Relaxed structures: La3Mn2Sb3O14

In La3Mn2Sb3O14, one Sb atom in 6 was replaced by Ge, Sn or Bi. All runs used one cell of 44 atoms, in which the atoms and the lattice relaxed.

La3Mn2Sb3O14 (R-3m), spin-polarized, relaxed in r2SCAN+rVV10:
{"group": "R-3m", "cell": {"a": 7.543, "c": 17.725}, "sites": [["La", "9d", 0, 0.5, 0.5], ["Mn", "3a", 0, 0, 0], ["Mn", "3b", 0, 0, 0.5], ["O", "6c", 0, 0, 0.1122], ["O", "18h", 0.0405, 0.5202, 0.1086], ["O", "18h", 0.0707, 0.5354, 0.3522], ["Sb", "9e", 0, 0.5, 0]]}

Ge substituting for Sb in La3Mn2Sb3O14 (R-3m), 1 in 6, spin-polarized, relaxed in r2SCAN:
{"group": "C2/m", "cell": {"a": 12.88, "b": 7.542, "c": 12.592, "beta": 110.49}, "sites": [["Ge", "2c", 0, 0, 0.5], ["La", "4i", 0.2489, 0, 0.2501], ["La", "8j", 0, 0.2463, 0.7437], ["Mn", "2a", 0, 0, 0], ["Mn", "2d", 0, 0.5, 0.5], ["Mn", "4i", 0.2475, 0, 0.746], ["O", "4i", 0.0538, 0, 0.1687], ["O", "4i", 0.0563, 0.5, 0.669], ["O", "4i", 0.0816, 0, 0.657], ["O", "4i", 0.0839, 0.5, 0.1637], ["O", "4i", 0.206, 0.5, 0.5274], ["O", "4i", 0.2105, 0, 0.03], ["O", "8j", 0.0895, 0.305, 0.9662], ["O", "8j", 0.0898, 0.1872, 0.4678], ["O", "8j", 0.2077, 0.2827, 0.3366], ["O", "8j", 0.2088, 0.2143, 0.8374], ["Sb", "2b", 0, 0.5, 0], ["Sb", "4e", 0.25, 0.25, 0], ["Sb", "4f", 0.25, 0.25, 0.5]]}

Ge substituting for Sb in La3Mn2Sb3O14 (R-3m), 1 in 6, spin-polarized, relaxed in PBEsol:
{"group": "C2/m", "cell": {"a": 12.857, "b": 7.535, "c": 12.524, "beta": 110.58}, "sites": [["Ge", "2c", 0, 0, 0.5], ["La", "4i", 0.2489, 0, 0.2502], ["La", "8j", 0.0002, 0.2464, 0.7439], ["Mn", "2a", 0, 0, 0], ["Mn", "2d", 0, 0.5, 0.5], ["Mn", "4i", 0.2473, 0, 0.746], ["O", "4i", 0.0536, 0, 0.1685], ["O", "4i", 0.0562, 0.5, 0.6687], ["O", "4i", 0.0829, 0, 0.6588], ["O", "4i", 0.0855, 0.5, 0.1657], ["O", "4i", 0.2048, 0.5, 0.5286], ["O", "4i", 0.2097, 0, 0.0318], ["O", "8j", 0.0881, 0.3036, 0.9639], ["O", "8j", 0.0886, 0.1876, 0.4661], ["O", "8j", 0.2073, 0.2832, 0.3348], ["O", "8j", 0.2086, 0.2135, 0.8355], ["Sb", "2b", 0, 0.5, 0], ["Sb", "4e", 0.25, 0.25, 0], ["Sb", "4f", 0.25, 0.25, 0.5]]}

Ge substituting for Sb in La3Mn2Sb3O14 (R-3m), 1 in 6, spin-polarized, relaxed in r2SCAN+rVV10:
{"group": "C2/m", "cell": {"a": 12.842, "b": 7.518, "c": 12.56, "beta": 110.45}, "sites": [["Ge", "2c", 0, 0, 0.5], ["La", "4i", 0.2489, 0, 0.2501], ["La", "8j", 0, 0.2464, 0.7438], ["Mn", "2a", 0, 0, 0], ["Mn", "2d", 0, 0.5, 0.5], ["Mn", "4i", 0.2475, 0, 0.746], ["O", "4i", 0.0537, 0, 0.1687], ["O", "4i", 0.0564, 0.5, 0.6691], ["O", "4i", 0.0817, 0, 0.6571], ["O", "4i", 0.084, 0.5, 0.1639], ["O", "4i", 0.2057, 0.5, 0.5273], ["O", "4i", 0.2102, 0, 0.03], ["O", "8j", 0.0893, 0.3046, 0.9661], ["O", "8j", 0.0897, 0.1874, 0.468], ["O", "8j", 0.2077, 0.2828, 0.3365], ["O", "8j", 0.2089, 0.2141, 0.8373], ["Sb", "2b", 0, 0.5, 0], ["Sb", "4e", 0.25, 0.25, 0], ["Sb", "4f", 0.25, 0.25, 0.5]]}

Sn substituting for Sb in La3Mn2Sb3O14 (R-3m), 1 in 6, spin-polarized, relaxed in r2SCAN:
{"group": "C2/m", "cell": {"a": 12.991, "b": 7.569, "c": 12.675, "beta": 110.64}, "sites": [["La", "4i", 0.2499, 0, 0.251], ["La", "8j", 0.0008, 0.2488, 0.2525], ["Mn", "2a", 0, 0, 0], ["Mn", "2d", 0, 0.5, 0.5], ["Mn", "4i", 0.2478, 0, 0.7499], ["O", "4i", 0.0552, 0, 0.1682], ["O", "4i", 0.0561, 0.5, 0.6697], ["O", "4i", 0.0836, 0, 0.6699], ["O", "4i", 0.084, 0.5, 0.1626], ["O", "4i", 0.2099, 0, 0.0278], ["O", "4i", 0.2158, 0.5, 0.5324], ["O", "8j", 0.0897, 0.3063, 0.9666], ["O", "8j", 0.091, 0.203, 0.4658], ["O", "8j", 0.2092, 0.2178, 0.8385], ["O", "8j", 0.2097, 0.2859, 0.3369], ["Sb", "2b", 0, 0.5, 0], ["Sb", "4e", 0.25, 0.25, 0], ["Sb", "4f", 0.25, 0.25, 0.5], ["Sn", "2c", 0, 0, 0.5]]}

Sn substituting for Sb in La3Mn2Sb3O14 (R-3m), 1 in 6, spin-polarized, relaxed in PBEsol:
{"group": "C2/m", "cell": {"a": 12.968, "b": 7.562, "c": 12.603, "beta": 110.72}, "sites": [["La", "4i", 0.2498, 0, 0.2508], ["La", "8j", 0.0007, 0.2488, 0.2524], ["Mn", "2a", 0, 0, 0], ["Mn", "2d", 0, 0.5, 0.5], ["Mn", "4i", 0.2477, 0, 0.7498], ["O", "4i", 0.055, 0, 0.1678], ["O", "4i", 0.0559, 0.5, 0.6693], ["O", "4i", 0.0842, 0, 0.6714], ["O", "4i", 0.0853, 0.5, 0.1646], ["O", "4i", 0.2092, 0, 0.0297], ["O", "4i", 0.2154, 0.5, 0.5343], ["O", "8j", 0.0884, 0.3048, 0.9644], ["O", "8j", 0.0896, 0.2043, 0.4643], ["O", "8j", 0.2089, 0.217, 0.8365], ["O", "8j", 0.2094, 0.2864, 0.3351], ["Sb", "2b", 0, 0.5, 0], ["Sb", "4e", 0.25, 0.25, 0], ["Sb", "4f", 0.25, 0.25, 0.5], ["Sn", "2c", 0, 0, 0.5]]}

Sn substituting for Sb in La3Mn2Sb3O14 (R-3m), 1 in 6, spin-polarized, relaxed in r2SCAN+rVV10:
{"group": "C2/m", "cell": {"a": 12.952, "b": 7.546, "c": 12.641, "beta": 110.61}, "sites": [["La", "4i", 0.2498, 0, 0.2509], ["La", "8j", 0.0008, 0.2488, 0.2524], ["Mn", "2a", 0, 0, 0], ["Mn", "2d", 0, 0.5, 0.5], ["Mn", "4i", 0.2479, 0, 0.7499], ["O", "4i", 0.0551, 0, 0.1681], ["O", "4i", 0.0561, 0.5, 0.6696], ["O", "4i", 0.0835, 0, 0.67], ["O", "4i", 0.084, 0.5, 0.1628], ["O", "4i", 0.2096, 0, 0.0278], ["O", "4i", 0.2158, 0.5, 0.5326], ["O", "8j", 0.0896, 0.3058, 0.9665], ["O", "8j", 0.0908, 0.2036, 0.466], ["O", "8j", 0.2093, 0.2177, 0.8383], ["O", "8j", 0.2097, 0.2861, 0.3367], ["Sb", "2b", 0, 0.5, 0], ["Sb", "4e", 0.25, 0.25, 0], ["Sb", "4f", 0.25, 0.25, 0.5], ["Sn", "2c", 0, 0, 0.5]]}

Bi substituting for Sb in La3Mn2Sb3O14 (R-3m), 1 in 6, spin-polarized, relaxed in r2SCAN:
{"group": "C2/m", "cell": {"a": 12.917, "b": 7.578, "c": 12.787, "beta": 110.61}, "sites": [["Bi", "2c", 0, 0, 0.5], ["La", "4i", 0.2471, 0, 0.2506], ["La", "8j", 0.0027, 0.2519, 0.2527], ["Mn", "2a", 0, 0, 0], ["Mn", "2d", 0, 0.5, 0.5], ["Mn", "4i", 0.2472, 0, 0.756], ["O", "4i", 0.0527, 0, 0.1655], ["O", "4i", 0.0638, 0.5, 0.6839], ["O", "4i", 0.0907, 0.5, 0.1616], ["O", "4i", 0.0916, 0, 0.6876], ["O", "4i", 0.2084, 0, 0.0268], ["O", "4i", 0.224, 0, 0.4455], ["O", "8j", 0.0879, 0.3093, 0.9623], ["O", "8j", 0.0895, 0.2665, 0.4689], ["O", "8j", 0.2142, 0.2168, 0.8413], ["O", "8j", 0.2155, 0.2962, 0.3375], ["Sb", "2b", 0, 0.5, 0], ["Sb", "4e", 0.25, 0.25, 0], ["Sb", "4f", 0.25, 0.25, 0.5]]}

Bi substituting for Sb in La3Mn2Sb3O14 (R-3m), 1 in 6, spin-polarized, relaxed in PBEsol (doubtful: this method may have relaxed the cell to another structure than the given one):
{"group": "C2/m", "cell": {"a": 12.863, "b": 7.518, "c": 12.716, "beta": 110.16}, "sites": [["Bi", "2c", 0, 0, 0.5], ["La", "4i", 0.2453, 0, 0.2484], ["La", "8j", 0.0015, 0.2518, 0.2519], ["Mn", "2a", 0, 0, 0], ["Mn", "2d", 0, 0.5, 0.5], ["Mn", "4i", 0.247, 0, 0.7555], ["O", "4i", 0.0521, 0, 0.1638], ["O", "4i", 0.0672, 0.5, 0.6883], ["O", "4i", 0.0861, 0, 0.6858], ["O", "4i", 0.088, 0.5, 0.1626], ["O", "4i", 0.1962, 0, 0.4472], ["O", "4i", 0.208, 0, 0.03], ["O", "8j", 0.0872, 0.3056, 0.9612], ["O", "8j", 0.0894, 0.2963, 0.4759], ["O", "8j", 0.2135, 0.2161, 0.8395], ["O", "8j", 0.2136, 0.2921, 0.3368], ["Sb", "2b", 0, 0.5, 0], ["Sb", "4e", 0.25, 0.25, 0], ["Sb", "4f", 0.25, 0.25, 0.5]]}

Bi substituting for Sb in La3Mn2Sb3O14 (R-3m), 1 in 6, spin-polarized, relaxed in r2SCAN+rVV10:
{"group": "C2/m", "cell": {"a": 12.873, "b": 7.555, "c": 12.75, "beta": 110.59}, "sites": [["Bi", "2c", 0, 0, 0.5], ["La", "4i", 0.2472, 0, 0.2506], ["La", "8j", 0.003, 0.2518, 0.2529], ["Mn", "2a", 0, 0, 0], ["Mn", "2d", 0, 0.5, 0.5], ["Mn", "4i", 0.2471, 0, 0.7561], ["O", "4i", 0.0525, 0, 0.1652], ["O", "4i", 0.0638, 0.5, 0.6839], ["O", "4i", 0.0908, 0.5, 0.1618], ["O", "4i", 0.0911, 0, 0.6876], ["O", "4i", 0.2081, 0, 0.0269], ["O", "4i", 0.2215, 0, 0.4447], ["O", "8j", 0.0877, 0.3088, 0.9622], ["O", "8j", 0.0895, 0.2685, 0.4696], ["O", "8j", 0.2143, 0.2168, 0.841], ["O", "8j", 0.2156, 0.2967, 0.3374], ["Sb", "2b", 0, 0.5, 0], ["Sb", "4e", 0.25, 0.25, 0], ["Sb", "4f", 0.25, 0.25, 0.5]]}
